Relaxed structures: Al3InO6

In Al3InO6, every Al atom was replaced by Sc or Ga. Each began in the structure of Al3InO6, and the atoms and the lattice relaxed within its symmetry.

InGa3O6 (R3), held on the lattice of Al3InO6, relaxed in PBE (VASP):
{"group": "R3", "cell": {"a": 5.005, "c": 13.461}, "sites": [["Ga", "3a", 0, 0, 0.143], ["Ga", "3a", 0, 0, 0.3551], ["Ga", "3a", 0, 0, 0.6492], ["In", "3a", 0, 0, 0.8653], ["O", "9b", 0.0072, 0.6919, 0.746], ["O", "9b", 0.0264, 0.3964, 0.9165]]}
